Relaxed structures: CrRh2Co

One point defect at a time was put into CrRh2Co: Rh-on-Cr antisite; Co vacancy; C interstitial. The perfect cell has 32 atoms. Its lattice was held, and the atoms relaxed.

CrRh2Co (I4/mmm), spin-polarized, relaxed in r2SCAN:
{"group": "I4/mmm", "cell": {"a": 3.791, "c": 7.223}, "sites": [["Co", "2b", 0, 0, 0.5], ["Cr", "2a", 0, 0, 0], ["Rh", "4d", 0, 0.5, 0.25]]}

CrRh2Co (I4/mmm), spin-polarized, relaxed in PBEsol (doubtful):
{"group": "I4/mmm", "cell": {"a": 3.707, "c": 7.135}, "sites": [["Co", "2b", 0, 0, 0.5], ["Cr", "2a", 0, 0, 0], ["Rh", "4d", 0, 0.5, 0.25]]}

A neutral Rh-on-Cr antisite in CrRh2Co (I4/mmm), 32-atom cell, spin-polarized, relaxed in r2SCAN:
{"group": "I4/mmm", "cell": {"a": 7.583, "c": 14.446}, "sites": [["Co", "4d", 0, 0.5, 0.25], ["Co", "4e", 0, 0, 0.2533], ["Co", "8h", 0.2441, 0.2441, 0], ["Cr", "2b", 0, 0, 0.5], ["Cr", "4c", 0, 0.5, 0], ["Cr", "8f", 0.25, 0.25, 0.25], ["Rh", "2a", 0, 0, 0], ["Rh", "16n", 0, 0.2505, 0.1273], ["Rh", "16n", 0, 0.2505, 0.3767]]}

A neutral Rh-on-Cr antisite in CrRh2Co (I4/mmm), 32-atom cell, spin-polarized, relaxed in PBEsol (doubtful):
{"group": "I4/mmm", "cell": {"a": 7.415, "c": 14.27}, "sites": [["Co", "4d", 0, 0.5, 0.25], ["Co", "4e", 0, 0, 0.2505], ["Co", "8h", 0.2487, 0.2487, 0.5], ["Cr", "2b", 0, 0, 0.5], ["Cr", "4c", 0, 0.5, 0], ["Cr", "8f", 0.25, 0.25, 0.25], ["Rh", "2a", 0, 0, 0], ["Rh", "16n", 0, 0.2496, 0.3753], ["Rh", "16n", 0, 0.252, 0.1278]]}

A neutral C interstitial in CrRh2Co (I4/mmm), 32-atom cell, spin-polarized, relaxed in r2SCAN:
{"group": "Immm", "cell": {"a": 7.583, "b": 7.583, "c": 14.446}, "sites": [["C", "2c", 0, 0, 0.5], ["Co", "4g", 0, 0.2469, 0], ["Co", "4h", 0, 0.2543, 0.5], ["Co", "8m", 0.2452, 0.5, 0.2511], ["Cr", "4e", 0.2416, 0, 0], ["Cr", "4f", 0.2373, 0.5, 0], ["Cr", "8l", 0, 0.2549, 0.2491], ["Rh", "4i", 0, 0, 0.1284], ["Rh", "4i", 0, 0, 0.3631], ["Rh", "4j", 0, 0.5, 0.1246], ["Rh", "4j", 0, 0.5, 0.377], ["Rh", "16o", 0.2492, 0.2487, 0.1262]]}

A neutral C interstitial in CrRh2Co (I4/mmm), 32-atom cell, spin-polarized, relaxed in PBEsol (doubtful):
{"group": "Immm", "cell": {"a": 7.415, "b": 7.415, "c": 14.27}, "sites": [["C", "2c", 0, 0, 0.5], ["Co", "4g", 0, 0.2485, 0], ["Co", "4h", 0, 0.2571, 0.5], ["Co", "8m", 0.2421, 0.5, 0.2508], ["Cr", "4e", 0.2479, 0, 0], ["Cr", "4f", 0.238, 0.5, 0], ["Cr", "8l", 0, 0.2567, 0.2499], ["Rh", "4i", 0, 0, 0.126], ["Rh", "4i", 0, 0, 0.3607], ["Rh", "4j", 0, 0.5, 0.1228], ["Rh", "4j", 0, 0.5, 0.3766], ["Rh", "16o", 0.2484, 0.2492, 0.1263]]}
